Relaxed structures: Pu2O2S

In Pu2O2S, one S atom in 6 was replaced by N or P. All runs used one cell of 30 atoms, in which the atoms and the lattice relaxed.

N substituting for S in Pu2O2S (P-3m1), 1 in 6, spin-polarized, relaxed in PBEsol:
{"group": "P-31m", "cell": {"a": 6.569, "c": 12.805}, "sites": [["N", "1a", 0, 0, 0], ["O", "6k", 0, 0.3309, 0.3099], ["O", "6k", 0, 0.3395, 0.821], ["Pu", "6k", 0, 0.3153, 0.1275], ["Pu", "6k", 0, 0.3342, 0.6408], ["S", "1b", 0, 0, 0.5], ["S", "2c", "1/3", "2/3", 0], ["S", "2d", "1/3", "2/3", 0.5]]}

P substituting for S in Pu2O2S (P-3m1), 1 in 6, spin-polarized, relaxed in PBEsol:
{"group": "P-31m", "cell": {"a": 6.596, "c": 13.07}, "sites": [["O", "6k", 0, 0.3333, 0.3148], ["O", "6k", 0, 0.3339, 0.814], ["P", "1a", 0, 0, 0], ["Pu", "6k", 0, 0.3311, 0.1366], ["Pu", "6k", 0, 0.3332, 0.6376], ["S", "1b", 0, 0, 0.5], ["S", "2c", "1/3", "2/3", 0], ["S", "2d", "1/3", "2/3", 0.5]]}
